Relaxed structures: HfCo2Ga5

Films of HfCo2Ga5 with (100) faces were cut to different thicknesses. Each has the bulk's composition, and bare surfaces. Indices refer to the conventional cell of the ordered crystal (I4/mmm). The in-plane lattice was held at the bulk's, and all atoms relaxed.

HfCo2Ga5 (I4/mmm), spin-polarized, relaxed in PBEsol:
{"group": "I4/mmm", "cell": {"a": 3.911, "c": 14.675}, "sites": [["Co", "4e", 0, 0, 0.2381], ["Ga", "2b", 0, 0, 0.5], ["Ga", "8g", 0, 0.5, 0.1475], ["Hf", "2a", 0, 0, 0]]}

The (100) surface of HfCo2Ga5 (I4/mmm), 3.9 Å film, spin-polarized, relaxed in r2SCAN:
16
Lattice="14.7317 0 0 0 3.9285 0 0 0 14.9552" pbc="T T F"
Ga 2.149 0 6.319
Ga 12.583 0 6.319
Ga 0 1.964 6.267
Ga 5.346 0 6.41
Ga 9.386 0 6.41
Co 3.805 1.964 6.637
Co 10.927 1.964 6.637
Hf 7.366 1.964 6.734
Hf 0 0 8.222
Co 3.561 0 8.319
Co 11.171 0 8.319
Ga 2.02 1.964 8.546
Ga 12.712 1.964 8.546
Ga 5.217 1.964 8.636
Ga 9.514 1.964 8.636
Ga 7.366 0 8.688

The (100) surface of HfCo2Ga5 (I4/mmm), 3.9 Å film, spin-polarized, relaxed in PBEsol:
16
Lattice="14.6753 0 0 0 3.9105 0 0 0 14.9552" pbc="T T F"
Ga 2.272 0 6.206
Ga 12.403 0 6.206
Ga 0 1.955 6.231
Ga 5.293 0 6.471
Ga 9.382 0 6.471
Co 3.882 1.955 6.719
Co 10.793 1.955 6.719
Hf 7.338 1.955 6.874
Hf 0 0 8.081
Co 3.455 0 8.236
Co 11.22 0 8.236
Ga 2.045 1.955 8.484
Ga 12.631 1.955 8.484
Ga 7.338 0 8.724
Ga 5.065 1.955 8.749
Ga 9.61 1.955 8.749

The (100) surface of HfCo2Ga5 (I4/mmm), 5.9 Å film, spin-polarized, relaxed in r2SCAN:
24
Lattice="14.7317 0 0 0 3.9285 0 0 0 16.9105" pbc="T T F"
Ga 5.288 0 6.298
Ga 9.444 0 6.298
Ga 2.309 0 6.414
Ga 12.423 0 6.414
Ga 0 1.964 6.53
Co 3.906 1.964 6.528
Co 10.826 1.964 6.528
Hf 7.366 1.964 6.562
Hf 0 0 8.455
Co 3.618 0 8.455
Ga 7.366 0 8.455
Co 11.114 0 8.455
Ga 2.174 1.964 8.455
Ga 5.243 1.964 8.455
Ga 9.489 1.964 8.455
Ga 12.557 1.964 8.455
Hf 7.366 1.964 10.349
Ga 0 1.964 10.381
Co 3.906 1.964 10.382
Co 10.826 1.964 10.382
Ga 2.309 0 10.497
Ga 12.423 0 10.497
Ga 5.288 0 10.613
Ga 9.444 0 10.613

The (100) surface of HfCo2Ga5 (I4/mmm), 5.9 Å film, spin-polarized, relaxed in PBEsol:
24
Lattice="14.6753 0 0 0 3.9105 0 0 0 16.9105" pbc="T T F"
Ga 5.245 0 6.28
Ga 9.431 0 6.28
Ga 2.354 0 6.407
Ga 12.321 0 6.407
Ga 0 1.955 6.502
Hf 7.338 1.955 6.549
Co 3.88 1.955 6.605
Co 10.796 1.955 6.605
Hf 0 0 8.455
Co 3.628 0 8.455
Ga 7.338 0 8.455
Co 11.047 0 8.455
Ga 2.198 1.955 8.455
Ga 5.264 1.955 8.455
Ga 9.411 1.955 8.455
Ga 12.477 1.955 8.455
Co 3.88 1.955 10.305
Co 10.796 1.955 10.305
Ga 0 1.955 10.408
Hf 7.338 1.955 10.362
Ga 2.354 0 10.504
Ga 12.321 0 10.504
Ga 5.245 0 10.631
Ga 9.431 0 10.631

The (100) surface of HfCo2Ga5 (I4/mmm), 7.8 Å film, spin-polarized, relaxed in r2SCAN:
32
Lattice="14.7317 0 0 0 3.9285 0 0 0 18.8657" pbc="T T F"
Ga 2.185 0 6.332
Ga 12.547 0 6.332
Ga 5.245 0 6.392
Ga 9.487 0 6.392
Ga 0 1.964 6.425
Co 3.759 1.964 6.464
Co 10.973 1.964 6.464
Hf 7.366 1.964 6.603
Co 3.476 0 8.43
Co 11.256 0 8.43
Ga 5.127 1.964 8.417
Ga 9.605 1.964 8.417
Hf 0 0 8.485
Ga 7.366 0 8.465
Ga 2.162 1.964 8.479
Ga 12.569 1.964 8.479
Ga 2.239 0 10.449
Ga 5.203 0 10.387
Ga 9.528 0 10.387
Ga 12.492 0 10.449
Ga 0 1.964 10.401
Co 3.89 1.964 10.436
Hf 7.366 1.964 10.38
Co 10.842 1.964 10.436
Hf 0 0 12.262
Co 3.607 0 12.401
Ga 7.366 0 12.441
Co 11.125 0 12.401
Ga 2.121 1.964 12.473
Ga 5.181 1.964 12.534
Ga 9.551 1.964 12.534
Ga 12.611 1.964 12.473

The (100) surface of HfCo2Ga5 (I4/mmm), 7.8 Å film, spin-polarized, relaxed in PBEsol:
32
Lattice="14.6753 0 0 0 3.9105 0 0 0 18.8657" pbc="T T F"
Ga 2.491 0 6.321
Ga 5.292 0 6.312
Ga 9.383 0 6.312
Ga 12.185 0 6.321
Ga 0 1.955 6.338
Co 3.975 1.955 6.62
Co 10.7 1.955 6.62
Hf 7.338 1.955 6.669
Ga 2.189 1.955 8.296
Ga 12.486 1.955 8.296
Hf 0 0 8.351
Co 3.594 0 8.51
Co 11.081 0 8.51
Ga 5.227 1.955 8.548
Ga 9.449 1.955 8.548
Ga 7.338 0 8.57
Ga 2.111 0 10.317
Ga 12.564 0 10.317
Ga 0 1.955 10.296
Co 3.743 1.955 10.355
Co 10.932 1.955 10.355
Hf 7.338 1.955 10.515
Ga 5.148 0 10.569
Ga 9.527 0 10.569
Hf 0 0 12.196
Co 3.363 0 12.245
Co 11.313 0 12.245
Ga 7.338 0 12.528
Ga 4.847 1.955 12.545
Ga 9.828 1.955 12.545
Ga 2.045 1.955 12.554
Ga 12.63 1.955 12.554

The (100) surface of HfCo2Ga5 (I4/mmm), 9.8 Å film, spin-polarized, relaxed in r2SCAN:
40
Lattice="14.7317 0 0 0 3.9285 0 0 0 20.821" pbc="T T F"
Ga 2.195 0 6.342
Ga 12.537 0 6.342
Ga 5.251 0 6.365
Ga 9.481 0 6.365
Ga 0 1.964 6.403
Co 3.773 1.964 6.486
Co 10.959 1.964 6.486
Hf 7.366 1.964 6.591
Hf 0 0 8.449
Co 3.511 0 8.443
Co 11.221 0 8.443
Ga 5.165 1.964 8.414
Ga 9.567 1.964 8.414
Ga 7.366 0 8.452
Ga 2.158 1.964 8.452
Ga 12.573 1.964 8.452
Ga 2.197 0 10.41
Ga 5.176 0 10.41
Ga 9.555 0 10.41
Ga 12.535 0 10.41
Ga 0 1.964 10.41
Co 3.872 1.964 10.41
Hf 7.366 1.964 10.41
Co 10.859 1.964 10.41
Hf 0 0 12.372
Co 3.511 0 12.378
Ga 7.366 0 12.369
Co 11.221 0 12.378
Ga 2.158 1.964 12.369
Ga 5.165 1.964 12.407
Ga 9.567 1.964 12.407
Ga 12.573 1.964 12.369
Hf 7.366 1.964 14.23
Co 3.773 1.964 14.335
Co 10.959 1.964 14.335
Ga 0 1.964 14.418
Ga 2.195 0 14.479
Ga 5.251 0 14.456
Ga 9.481 0 14.456
Ga 12.537 0 14.479

The (100) surface of HfCo2Ga5 (I4/mmm), 9.8 Å film, spin-polarized, relaxed in PBEsol:
40
Lattice="14.6753 0 0 0 3.9105 0 0 0 20.821" pbc="T T F"
Ga 2.357 0 6.342
Ga 5.224 0 6.296
Ga 9.451 0 6.296
Ga 12.318 0 6.342
Ga 0 1.955 6.398
Co 3.862 1.955 6.586
Hf 7.338 1.955 6.587
Co 10.813 1.955 6.586
Ga 7.338 0 8.45
Ga 2.152 1.955 8.374
Ga 12.524 1.955 8.374
Hf 0 0 8.45
Co 3.52 0 8.505
Co 11.155 0 8.505
Ga 5.187 1.955 8.454
Ga 9.489 1.955 8.454
Ga 2.142 0 10.41
Ga 5.171 0 10.41
Ga 9.505 0 10.41
Ga 12.533 0 10.41
Ga 0 1.955 10.41
Co 3.827 1.955 10.41
Hf 7.338 1.955 10.41
Co 10.848 1.955 10.41
Co 3.52 0 12.316
Co 11.155 0 12.316
Hf 0 0 12.371
Ga 7.338 0 12.371
Ga 2.152 1.955 12.447
Ga 5.187 1.955 12.367
Ga 9.489 1.955 12.367
Ga 12.524 1.955 12.447
Co 3.862 1.955 14.235
Hf 7.338 1.955 14.234
Co 10.813 1.955 14.235
Ga 0 1.955 14.423
Ga 2.357 0 14.479
Ga 5.224 0 14.525
Ga 9.451 0 14.525
Ga 12.318 0 14.479
